Relaxed structures: ScRhAu2

In ScRhAu2, one Sc atom in 9 was replaced by Zr or Hf. All runs used one cell of 36 atoms, in which the atoms and the lattice relaxed.

ScRhAu2 (I4/mmm), relaxed in HSE06:
{"group": "I4/mmm", "cell": {"a": 3.903, "c": 8.731}, "sites": [["Au", "4d", 0, 0.5, 0.25], ["Rh", "2b", 0, 0, 0.5], ["Sc", "2a", 0, 0, 0]]}

Zr substituting for Sc in ScRhAu2 (I4/mmm), 1 in 9, relaxed in r2SCAN:
{"group": "I4/mmm", "cell": {"a": 11.748, "c": 8.692}, "sites": [["Au", "4d", 0, 0.5, 0.25], ["Au", "16k", 0.1667, 0.3333, 0.25], ["Au", "16n", 0, 0.1672, 0.2514], ["Rh", "2b", 0, 0, 0.5], ["Rh", "8h", 0.165, 0.165, 0], ["Rh", "8j", 0, 0.3335, 0.5], ["Sc", "8h", 0.1662, 0.1662, 0.5], ["Sc", "8i", 0, 0.3341, 0], ["Zr", "2a", 0, 0, 0]]}

Zr substituting for Sc in ScRhAu2 (I4/mmm), 1 in 9, relaxed in PBEsol:
{"group": "I4/mmm", "cell": {"a": 11.682, "c": 8.591}, "sites": [["Au", "4d", 0, 0.5, 0.25], ["Au", "16k", 0.1667, 0.3333, 0.25], ["Au", "16n", 0, 0.1671, 0.2512], ["Rh", "2b", 0, 0, 0.5], ["Rh", "8h", 0.1653, 0.1653, 0], ["Rh", "8j", 0, 0.3334, 0.5], ["Sc", "8h", 0.1662, 0.1662, 0.5], ["Sc", "8i", 0, 0.3341, 0], ["Zr", "2a", 0, 0, 0]]}

Zr substituting for Sc in ScRhAu2 (I4/mmm), 1 in 9, relaxed in HSE06:
{"group": "I4/mmm", "cell": {"a": 11.684, "c": 8.774}, "sites": [["Au", "4d", 0, 0.5, 0.25], ["Au", "16k", 0.1668, 0.3332, 0.25], ["Au", "16n", 0, 0.167, 0.2513], ["Rh", "2b", 0, 0, 0.5], ["Rh", "8h", 0.1644, 0.1644, 0], ["Rh", "8j", 0, 0.3334, 0.5], ["Sc", "8h", 0.1661, 0.1661, 0.5], ["Sc", "8i", 0, 0.3343, 0], ["Zr", "2a", 0, 0, 0]]}

Hf substituting for Sc in ScRhAu2 (I4/mmm), 1 in 9, relaxed in r2SCAN:
{"group": "I4/mmm", "cell": {"a": 11.746, "c": 8.682}, "sites": [["Au", "4d", 0, 0.5, 0.25], ["Au", "16k", 0.1668, 0.3332, 0.25], ["Au", "16n", 0, 0.1669, 0.2505], ["Hf", "2a", 0, 0, 0], ["Rh", "2b", 0, 0, 0.5], ["Rh", "8h", 0.1645, 0.1645, 0], ["Rh", "8j", 0, 0.3331, 0.5], ["Sc", "8h", 0.1661, 0.1661, 0.5], ["Sc", "8i", 0, 0.3341, 0]]}

Hf substituting for Sc in ScRhAu2 (I4/mmm), 1 in 9, relaxed in PBEsol:
{"group": "I4/mmm", "cell": {"a": 11.68, "c": 8.583}, "sites": [["Au", "4d", 0, 0.5, 0.25], ["Au", "16k", 0.1667, 0.3333, 0.25], ["Au", "16n", 0, 0.1669, 0.2504], ["Hf", "2a", 0, 0, 0], ["Rh", "2b", 0, 0, 0.5], ["Rh", "8h", 0.165, 0.165, 0], ["Rh", "8j", 0, 0.3331, 0.5], ["Sc", "8h", 0.1662, 0.1662, 0.5], ["Sc", "8i", 0, 0.3341, 0]]}

Hf substituting for Sc in ScRhAu2 (I4/mmm), 1 in 9, relaxed in HSE06:
{"group": "I4/mmm", "cell": {"a": 11.685, "c": 8.765}, "sites": [["Au", "4d", 0, 0.5, 0.25], ["Au", "16k", 0.1668, 0.3332, 0.25], ["Au", "16n", 0, 0.1669, 0.2506], ["Hf", "2a", 0, 0, 0], ["Rh", "2b", 0, 0, 0.5], ["Rh", "8h", 0.1643, 0.1643, 0], ["Rh", "8j", 0, 0.3331, 0.5], ["Sc", "8h", 0.166, 0.166, 0.5], ["Sc", "8i", 0, 0.3342, 0]]}
